Relaxed structures: ZrCu2Al

In ZrCu2Al, every Cu atom was replaced by Ga or Cd. Each began in the structure of ZrCu2Al, and the atoms and the lattice relaxed within its symmetry.

ZrCu2Al (Fm-3m), relaxed in AM05 (VASP):
{"group": "Fm-3m", "cell": {"a": 6.173}, "sites": [["Al", "4a", 0, 0, 0], ["Cu", "8c", 0.25, 0.25, 0.25], ["Zr", "4b", 0, 0, 0.5]]}

ZrGa2Al (Fm-3m), unstable to distortion according to a learned potential, relaxed in AM05 (VASP):
{"group": "Fm-3m", "cell": {"a": 6.547}, "sites": [["Al", "4a", 0, 0, 0], ["Ga", "8c", 0.25, 0.25, 0.25], ["Zr", "4b", 0, 0, 0.5]]}

ZrCd2Al (Fm-3m), unstable to distortion according to a learned potential, relaxed in AM05 (VASP):
{"group": "Fm-3m", "cell": {"a": 6.797}, "sites": [["Al", "4a", 0, 0, 0], ["Cd", "8c", 0.25, 0.25, 0.25], ["Zr", "4b", 0, 0, 0.5]]}

ZrGa2Al (Fm-3m), held on the lattice of ZrCu2Al, relaxed in PBEsol (our DFT code):
{"group": "Fm-3m", "cell": {"a": 6.172}, "sites": [["Al", "4a", 0, 0, 0], ["Ga", "8c", 0.25, 0.25, 0.25], ["Zr", "4b", 0, 0, 0.5]]}

ZrGa2Al (Fm-3m), held on the lattice of ZrCu2Al, relaxed in AM05 (VASP):
{"group": "Fm-3m", "cell": {"a": 6.173}, "sites": [["Al", "4a", 0, 0, 0], ["Ga", "8c", 0.25, 0.25, 0.25], ["Zr", "4b", 0, 0, 0.5]]}
